BaPbZr2O6 (Cmcm)

BaPbZr2O6 was modelled from BaSrHf2O6 (Cmcm; itself made from SrHfO3 by substitution) by replacing Hf by Zr, then replacing Sr by Pb.

Method
The geometry is from r2SCAN (VASP, 520 eV cutoff) under symmetry constraints. Single-point runs followed with the hybrid HSE06@PBE (GPAW). Values from PBE (VASP) and the machine-learned potential MACE-MPA-0 follow a separate relaxation.

Computing times, on virtual CPUs of a shared server
Method | k-points | One run
r2SCAN (VASP) | 4×4×3 | not given
r2SCAN (GPAW) | 4×4×3 | 14 min on 8 CPUs
PBE (VASP) | 4×4×3 | not given
MS2 (VASP) | 4×4×3 | not given
HSE06@PBE (GPAW) | 2×2×2 | 2.8 min on 8 CPUs
MACE-MPA-0 | n/a | under 1 s on 1 CPU
One run is the wall time to compute the 20-atom cell from scratch, at fixed geometry with those k-points, plus any analysis of its bands, orbitals and charges, which differs between methods.

A machine-learned potential finds that this structure, once disturbed, distorts and gains at least 11 meV per atom. Spin-orbit coupling is left out of the properties listed below, though the crystal holds Pb.

Structure
Orthorhombic, Cmcm (No. 63), with a = 8.346 Å, b = 8.332 Å, c = 8.386 Å
O 8g (0.286, 0.260, 1/4), 8f (0, 0.227, 0.028), 8e (0.276, 0, 0)
Pb 4c (0, 0.026, 3/4)
Ba 4c (0, 0.492, 1/4)
Zr 8d (1/4, 1/4, 0)

Properties
Property | r2SCAN | HSE06@PBE | PBE | MACE-MPA-0
Band gap (eV) | 3.48 | 4.49 | 3.03 | n/a
Formation energy (eV/atom) | −3.195 | n/a | −2.904 | −2.983
Volume per atom (Å³) | 14.58 | n/a | 14.80 | 15.11
Bulk modulus (GPa) | n/a | n/a | n/a | 107
Harmonic-mean electron mass (m_e) | 0.656 | n/a | 0.656 | n/a
Harmonic-mean hole mass (m_e) | 0.79 | n/a | 0.83 | n/a

In r2SCAN the gap is indirect; the valence edge is mainly O p and Pb s; the conduction edge is mainly Zr d.

Experiment
A sample of this composition has been made, with a cell that fits Pm-3m (Pokharel et al., 2018).

Stability
At 0 K, MACE-MPA-0 finds it unstable, with imaginary vibration at the zone centre (down to 43i cm⁻¹).